Relaxed structures: Hf2Cu

One point defect at a time was put into strained Hf2Cu: Hf-on-Cu antisite; Hf vacancy; Cu-on-Hf antisite. The perfect cell has 27 atoms. Its lattice was held, and the atoms relaxed.

Hf2Cu (I4/mmm), under -1% of biaxial strain in the (001) plane, relaxed in PBEsol (GPAW):
{"group": "I4/mmm", "cell": {"a": 3.103, "c": 11.197}, "sites": [["Cu", "2a", 0, 0, 0], ["Hf", "4e", 0, 0, 0.3441]]}

A neutral Hf-on-Cu antisite in Hf2Cu (I4/mmm), under -1% of biaxial strain in the (001) plane, 27-atom cell, relaxed in PBEsol (GPAW):
{"group": "I4/mmm", "cell": {"a": 9.308, "c": 11.197}, "sites": [["Cu", "8h", 0.1621, 0.1621, 0.5], ["Cu", "8i", 0, 0.3339, 0], ["Hf", "2a", 0, 0, 0], ["Hf", "4e", 0, 0, 0.339], ["Hf", "16m", 0.1695, 0.1695, 0.1576], ["Hf", "16n", 0, 0.3343, 0.3447]]}

A neutral Hf vacancy in Hf2Cu (I4/mmm), under -1% of biaxial strain in the (001) plane, 27-atom cell, relaxed in PBEsol (GPAW):
{"group": "I4mm", "cell": {"a": 9.308, "c": 11.197}, "sites": [["Cu", "2a", 0, 0, 0.3337], ["Cu", "8c", 0.1713, 0.1713, 0.837], ["Cu", "8d", 0, 0.3373, 0.3287], ["Hf", "2a", 0, 0, 0.9846], ["Hf", "8c", 0.1665, 0.1665, 0.4883], ["Hf", "8c", 0.1666, 0.1666, 0.1755], ["Hf", "8d", 0, 0.3253, 0.6796], ["Hf", "8d", 0, 0.3355, 0.9921]]}

A neutral Cu-on-Hf antisite in Hf2Cu (I4/mmm), under -1% of biaxial strain in the (001) plane, 27-atom cell, relaxed in PBEsol (GPAW):
{"group": "I4mm", "cell": {"a": 9.308, "c": 11.197}, "sites": [["Cu", "2a", 0, 0, 0.3326], ["Cu", "2a", 0, 0, 0.6688], ["Cu", "8c", 0.1585, 0.1585, 0.8309], ["Cu", "8d", 0, 0.34, 0.3303], ["Hf", "2a", 0, 0, 0.9914], ["Hf", "8c", 0.1672, 0.1672, 0.18], ["Hf", "8c", 0.1675, 0.1675, 0.4885], ["Hf", "8d", 0, 0.3264, 0.6791], ["Hf", "8d", 0, 0.3339, 0.9929]]}
